Relaxed structures: CaAg4Al6

In CaAg4Al6, one Ag atom in 12 (9-fold site) was replaced by Cu, Pd or Cd. All runs used one cell of 33 atoms, in which the atoms and the lattice relaxed.

CaAg4Al6 (P-6m2), relaxed in r2SCAN (VASP):
{"group": "P-6m2", "cell": {"a": 7.443, "c": 4.198}, "sites": [["Ag", "1c", "1/3", "2/3", 0], ["Ag", "3k", 0.4017, 0.2009, 0.5], ["Al", "3j", 0.5357, 0.0715, 0], ["Al", "3k", 0.2037, 0.4074, 0.5], ["Ca", "1a", 0, 0, 0]]}

CaAg4Al6 (P-6m2), relaxed in PBEsol (VASP):
{"group": "P-6m2", "cell": {"a": 7.453, "c": 4.138}, "sites": [["Ag", "1c", "1/3", "2/3", 0], ["Ag", "3k", 0.4035, 0.2017, 0.5], ["Al", "3j", 0.5344, 0.0687, 0], ["Al", "3k", 0.2018, 0.4036, 0.5], ["Ca", "1a", 0, 0, 0]]}

CaAg4Al6 (P-6m2), relaxed in vdW-DF2 (VASP):
{"group": "P-6m2", "cell": {"a": 7.773, "c": 4.29}, "sites": [["Ag", "1c", "1/3", "2/3", 0], ["Ag", "3k", 0.3857, 0.1929, 0.5], ["Al", "3j", 0.5376, 0.0751, 0], ["Al", "3k", 0.2042, 0.4084, 0.5], ["Ca", "1a", 0, 0, 0]]}

Cu substituting for Ag (9-fold site) in CaAg4Al6 (P-6m2), 1 in 12, relaxed in r2SCAN (VASP):
{"group": "R32", "cell": {"a": 12.864, "c": 12.461}, "sites": [["Ag", "6c", 0, 0, 0.1696], ["Ag", "9d", 0, 0.4661, 0], ["Ag", "18f", 0.001, 0.4667, 0.332], ["Al", "9d", 0, 0.8708, 0], ["Al", "9e", 0, 0.1943, 0.5], ["Al", "18f", 0.0003, 0.8729, 0.3415], ["Al", "18f", 0.0006, 0.2029, 0.8337], ["Ca", "9e", 0, 0.663, 0.5], ["Cu", "3b", 0, 0, 0.5]]}

Cu substituting for Ag (9-fold site) in CaAg4Al6 (P-6m2), 1 in 12, relaxed in PBEsol (VASP):
{"group": "R32", "cell": {"a": 12.888, "c": 12.276}, "sites": [["Ag", "6c", 0, 0, 0.3305], ["Ag", "9e", 0, 0.4654, 0.5], ["Ag", "18f", 0.0007, 0.4656, 0.8314], ["Al", "9d", 0, 0.1934, 0], ["Al", "9e", 0, 0.869, 0.5], ["Al", "18f", 0.0001, 0.8709, 0.8411], ["Al", "18f", 0.0014, 0.2017, 0.3332], ["Ca", "9d", 0, 0.6627, 0], ["Cu", "3a", 0, 0, 0]]}

Cu substituting for Ag (9-fold site) in CaAg4Al6 (P-6m2), 1 in 12, relaxed in vdW-DF2 (VASP):
{"group": "R32", "cell": {"a": 13.436, "c": 12.691}, "sites": [["Ag", "6c", 0, 0, 0.329], ["Ag", "9e", 0, 0.474, 0.5], ["Ag", "18f", 0.0012, 0.4748, 0.8297], ["Al", "9d", 0, 0.1929, 0], ["Al", "9e", 0, 0.8716, 0.5], ["Al", "18f", 0.0005, 0.8738, 0.8438], ["Al", "18f", 0.0029, 0.2053, 0.3338], ["Ca", "9d", 0, 0.6616, 0], ["Cu", "3a", 0, 0, 0]]}

Pd substituting for Ag (9-fold site) in CaAg4Al6 (P-6m2), 1 in 12, relaxed in r2SCAN (VASP):
{"group": "R32", "cell": {"a": 12.843, "c": 12.592}, "sites": [["Ag", "6c", 0, 0, 0.1681], ["Ag", "9d", 0, 0.466, 0], ["Ag", "18f", 0.0001, 0.4659, 0.6672], ["Al", "9d", 0, 0.8712, 0], ["Al", "9e", 0, 0.1972, 0.5], ["Al", "18f", 0, 0.8721, 0.3382], ["Al", "18f", 0.0005, 0.2031, 0.1674], ["Ca", "9e", 0, 0.6642, 0.5], ["Pd", "3b", 0, 0, 0.5]]}

Pd substituting for Ag (9-fold site) in CaAg4Al6 (P-6m2), 1 in 12, relaxed in PBEsol (VASP):
{"group": "R32", "cell": {"a": 12.865, "c": 12.411}, "sites": [["Ag", "6c", 0, 0, 0.3323], ["Ag", "9e", 0, 0.4651, 0.5], ["Ag", "18f", 0, 0.4651, 0.8332], ["Al", "9d", 0, 0.1964, 0], ["Al", "9e", 0, 0.869, 0.5], ["Al", "18f", 0.0001, 0.8704, 0.8379], ["Al", "18f", 0.0009, 0.2019, 0.6672], ["Ca", "9d", 0, 0.6648, 0], ["Pd", "3a", 0, 0, 0]]}

Pd substituting for Ag (9-fold site) in CaAg4Al6 (P-6m2), 1 in 12, relaxed in vdW-DF2 (VASP):
{"group": "R32", "cell": {"a": 13.381, "c": 12.872}, "sites": [["Ag", "6c", 0, 0, 0.1692], ["Ag", "9d", 0, 0.4731, 0], ["Ag", "18f", 0.0006, 0.4749, 0.3329], ["Al", "9d", 0, 0.8723, 0], ["Al", "9e", 0, 0.1975, 0.5], ["Al", "18f", 0.0009, 0.2057, 0.1667], ["Al", "18f", 0.0011, 0.8736, 0.3398], ["Ca", "9e", 0, 0.6636, 0.5], ["Pd", "3b", 0, 0, 0.5]]}

Cd substituting for Ag (9-fold site) in CaAg4Al6 (P-6m2), 1 in 12, relaxed in r2SCAN (VASP):
{"group": "R32", "cell": {"a": 12.945, "c": 12.619}, "sites": [["Ag", "6c", 0, 0, 0.1651], ["Ag", "9d", 0, 0.4659, 0], ["Ag", "18f", 0.0002, 0.4657, 0.6664], ["Al", "9d", 0, 0.8698, 0], ["Al", "9e", 0, 0.2086, 0.5], ["Al", "18f", 0.0004, 0.8685, 0.6723], ["Al", "18f", 0.001, 0.2023, 0.8337], ["Ca", "9e", 0, 0.6692, 0.5], ["Cd", "3b", 0, 0, 0.5]]}

Cd substituting for Ag (9-fold site) in CaAg4Al6 (P-6m2), 1 in 12, relaxed in PBEsol (VASP):
{"group": "R32", "cell": {"a": 12.941, "c": 12.484}, "sites": [["Ag", "6c", 0, 0, 0.3349], ["Ag", "9e", 0, 0.4648, 0.5], ["Ag", "18f", 0.0001, 0.4648, 0.1658], ["Al", "9d", 0, 0.207, 0], ["Al", "9e", 0, 0.8679, 0.5], ["Al", "18f", 0.0002, 0.2009, 0.334], ["Al", "18f", 0.0003, 0.8667, 0.1724], ["Ca", "9d", 0, 0.67, 0], ["Cd", "3a", 0, 0, 0]]}

Cd substituting for Ag (9-fold site) in CaAg4Al6 (P-6m2), 1 in 12, relaxed in vdW-DF2 (VASP):
{"group": "R32", "cell": {"a": 13.553, "c": 12.885}, "sites": [["Ag", "6c", 0, 0, 0.1634], ["Ag", "9d", 0, 0.475, 0], ["Ag", "18f", 0.0006, 0.4737, 0.6652], ["Al", "9d", 0, 0.8689, 0], ["Al", "9e", 0, 0.2126, 0.5], ["Al", "18f", 0.0002, 0.2029, 0.1667], ["Al", "18f", 0.0011, 0.8688, 0.6747], ["Ca", "9e", 0, 0.6716, 0.5], ["Cd", "3b", 0, 0, 0.5]]}
